WTaS2Te2 (P3m1)

This crystal was derived from WVS2Te2 (P3m1; itself made from WS2 by substitution) by replacing V by Ta.

Structure relaxed by PBE+D3(BJ) in our DFT code. Also run on that structure: r2SCAN+rVV10 (VASP).

Computing times, on virtual CPUs of a shared Intel Xeon (Granite Rapids) server
Method | k-points | One run
PBE+D3(BJ) (our DFT code) | 14×14×3 | 2.5 min on 1 CPU
r2SCAN+rVV10 (VASP) | 14×14×3 | not given
One run is the wall time to compute the 6-atom cell from scratch, at fixed geometry with those k-points, plus any analysis of its bands, orbitals and charges, which differs between methods.

The density of states is a broadened average over interpolated bands, and can be 20% or more from the value at the Fermi level itself. The formation energy's elemental references include the S8 molecule.

Property | PBE+D3(BJ) | r2SCAN+rVV10
Formation energy (eV/atom) | −0.583 | n/a
Volume per atom (Å³) | 21.28 | n/a
Density of states at E_F (states/eV per atom) | 0.78 | 0.71

It has no band gap in PBE+D3(BJ).

The crystal is trigonal (P3m1). Its primitive cell in JSON:
{"lattice_angstrom": [[1.6971, -2.9394, 0.0], [1.6971, 2.9394, 0.0], [0.0, 0.0, 12.7978]], "species": ["S", "S", "Ta", "Te", "Te", "W"], "fractional": [[0.3333, 0.6667, 0.6201], [0.6667, 0.3333, 0.1268], [0.6667, 0.3333, 0.7355], [0.3333, 0.6667, 0.8896], [0.6667, 0.3333, 0.3883], [0.3333, 0.6667, 0.2398]]}